Relaxed structures: Hf2NiZnN

Films of Hf2NiZnN were cut with (100) or (101) faces. Each has the bulk's composition, and bare surfaces. Indices refer to the conventional cell of the ordered crystal (P4/nmm). The in-plane lattice was held at the bulk's, and all atoms relaxed.

Hf2NiZnN (P4/nmm), relaxed in PBEsol:
{"group": "P4/nmm", "origin": 2, "cell": {"a": 3.391, "c": 11.793}, "sites": [["Hf", "2c", 0.25, 0.25, 0.4091], ["Hf", "2c", 0.25, 0.25, 0.7745], ["N", "2c", 0.25, 0.25, 0.5927], ["Ni", "2c", 0.25, 0.25, 0.1573], ["Zn", "2a", 0.25, 0.75, 0]]}

The (100) surface of Hf2NiZnN (P4/nmm), 13.6 Å film, relaxed in r2SCAN:
40
Lattice="3.4173 0 0 0 11.7835 0 0 0 24.876" pbc="T T F"
Zn 1.709 0.232 6.017
Ni 0 2.15 6.238
Hf 0 8.929 6.429
Hf 0 4.84 6.893
N 0 6.94 6.882
Zn 0 0.009 7.848
Ni 1.709 9.905 7.868
Hf 1.709 2.533 8.074
N 1.709 4.795 8.295
Hf 1.709 7.002 8.365
Zn 1.709 11.719 9.695
Ni 0 1.812 9.833
Hf 0 9.234 9.837
Hf 0 4.798 9.95
N 0 7.024 10.001
Zn 0 0.006 11.529
Hf 1.709 2.6 11.568
N 1.709 4.796 11.641
Hf 1.709 7.01 11.597
Ni 1.709 9.955 11.586
N 0 6.988 13.235
Ni 0 1.828 13.29
Hf 0 4.774 13.279
Hf 0 9.183 13.308
Zn 1.709 11.778 13.347
N 1.709 4.76 14.875
Hf 1.709 6.986 14.926
Hf 1.709 2.55 15.039
Ni 1.709 9.972 15.043
Zn 0 0.064 15.181
Hf 0 4.782 16.511
N 0 6.988 16.581
Hf 0 9.251 16.802
Ni 0 1.879 17.008
Zn 1.709 11.774 17.028
N 1.709 4.844 17.994
Hf 1.709 6.943 17.983
Hf 1.709 2.854 18.447
Ni 1.709 9.634 18.638
Zn 0 11.551 18.859

The (100) surface of Hf2NiZnN (P4/nmm), 13.6 Å film, relaxed in PBEsol:
40
Lattice="3.3908 0 0 0 11.793 0 0 0 24.876" pbc="T T F"
Zn 1.695 0.282 6.03
Ni 0 2.168 6.275
Hf 0 8.925 6.478
Hf 0 4.852 6.942
N 0 6.945 6.913
Zn 0 0.018 7.856
Ni 1.695 9.923 7.921
Hf 1.695 2.553 8.114
N 1.695 4.787 8.339
Hf 1.695 6.988 8.405
Zn 1.695 11.723 9.707
Ni 0 1.798 9.846
Hf 0 9.219 9.849
Hf 0 4.819 9.982
N 0 7.036 10.023
Zn 0 0.007 11.536
Hf 1.695 2.614 11.576
N 1.695 4.786 11.64
Hf 1.695 6.999 11.61
Ni 1.695 9.971 11.584
N 0 7.007 13.236
Ni 0 1.823 13.292
Hf 0 4.794 13.266
Hf 0 9.179 13.3
Zn 1.695 11.786 13.34
N 1.695 4.757 14.853
Hf 1.695 6.974 14.894
Hf 1.695 2.574 15.027
Ni 1.695 9.995 15.03
Zn 0 0.07 15.169
Hf 0 4.805 16.471
N 0 7.006 16.537
Hf 0 9.241 16.762
Ni 0 1.87 16.955
Zn 1.695 11.775 17.02
Hf 1.695 6.941 17.934
N 1.695 4.848 17.963
Hf 1.695 2.868 18.398
Ni 1.695 9.625 18.601
Zn 0 11.511 18.846

The (101) surface of Hf2NiZnN (P4/nmm), 13.0 Å film, relaxed in r2SCAN:
40
Lattice="12.2691 0 0 0 3.4173 0 0 0 25.4406" pbc="T T F"
Ni 10.2 0 6.266
Zn 11.998 1.709 6.559
Hf 4.726 1.709 7.106
Hf 2.201 0 7.627
Hf 8.763 1.709 7.725
N 6.669 1.709 7.75
Zn 11.358 0 8.345
N 4.244 0 8.491
Ni 0.88 1.709 8.908
Hf 6.318 0 9.145
Ni 9.105 0 9.593
Hf 3.725 1.709 10.028
Zn 10.895 1.709 10.1
N 5.836 1.709 10.745
Hf 1.134 0 10.862
Hf 7.974 1.709 11.27
N 3.208 0 11.612
Zn 10.356 0 11.832
Hf 5.323 0 12.293
Ni 12.163 1.709 12.281
Hf 2.717 1.709 13.148
Ni 8.146 0 13.16
Zn 9.953 1.709 13.609
N 4.832 1.709 13.829
Hf 0.066 0 14.17
Hf 6.906 1.709 14.578
N 2.204 0 14.696
Zn 9.414 0 15.341
Hf 4.315 0 15.413
Ni 11.204 1.709 15.847
Hf 1.722 1.709 16.296
Ni 7.16 0 16.533
N 3.796 1.709 16.949
Zn 8.951 1.709 17.096
N 1.371 0 17.69
Hf 11.546 0 17.716
Hf 5.839 1.709 17.814
Hf 3.314 0 18.335
Zn 8.311 0 18.881
Ni 10.109 1.709 19.175

The (101) surface of Hf2NiZnN (P4/nmm), 13.0 Å film, relaxed in PBEsol:
40
Lattice="12.2708 0 0 0 3.3908 0 0 0 25.4406" pbc="T T F"
Ni 10.175 0 6.338
Zn 12.004 1.695 6.581
Hf 4.71 1.695 7.165
Hf 2.184 0 7.671
N 6.654 1.695 7.764
Hf 8.728 1.695 7.761
Zn 11.368 0 8.374
N 4.202 0 8.517
Ni 0.869 1.695 8.943
Hf 6.28 0 9.177
Ni 9.113 0 9.612
Hf 3.73 1.695 10.064
Zn 10.898 1.695 10.119
N 5.838 1.695 10.76
Hf 1.144 0 10.89
Hf 7.954 1.695 11.262
N 3.193 0 11.613
Zn 10.354 0 11.838
Hf 5.311 0 12.281
Ni 12.154 1.695 12.291
Ni 8.158 0 13.149
Hf 2.73 1.695 13.16
Zn 9.958 1.695 13.602
N 4.848 1.695 13.828
Hf 0.087 0 14.179
Hf 6.897 1.695 14.55
N 2.203 0 14.68
Zn 9.414 0 15.322
Hf 4.311 0 15.377
Ni 11.199 1.695 15.829
Hf 1.761 1.695 16.263
Ni 7.172 0 16.498
N 3.839 1.695 16.923
Zn 8.944 1.695 17.067
N 1.387 0 17.677
Hf 11.584 0 17.68
Hf 5.857 1.695 17.77
Hf 3.332 0 18.275
Zn 8.308 0 18.86
Ni 10.137 1.695 19.103
